Relaxed structures: HgS

The crystal structure of HgS was changed from zinc blende to wurtzite, NiAs type, rocksalt or P3121. The composition was held, and the atoms and the lattice relaxed within each structure's symmetry.

HgS (P63mc), relaxed in LDA (Quantum ESPRESSO):
{"group": "P6_3mc", "cell": {"a": 4.117, "c": 6.715}, "sites": [["Hg", "2b", "1/3", "2/3", 0.9996], ["S", "2b", "1/3", "2/3", 0.3764]]}

HgS (P63/mmc), unstable to distortion according to a learned potential, relaxed in PBEsol (VASP):
{"group": "P6_3/mmc", "cell": {"a": 3.831, "c": 6.592}, "sites": [["Hg", "2a", 0, 0, 0], ["S", "2c", "1/3", "2/3", 0.25]]}

HgS (Fm-3m), unstable to distortion according to a learned potential, relaxed in PBEsol (VASP):
{"group": "Fm-3m", "cell": {"a": 5.464}, "sites": [["Hg", "4a", 0, 0, 0], ["S", "4b", 0, 0, 0.5]]}

HgS (P3121), unstable to distortion according to a learned potential, relaxed in PBEsol (VASP):
{"group": "P3_121", "cell": {"a": 3.874, "c": 9.511}, "sites": [["Hg", "3a", 0, 0.3522, "2/3"], ["S", "3b", 0, 0.2812, "1/6"]]}
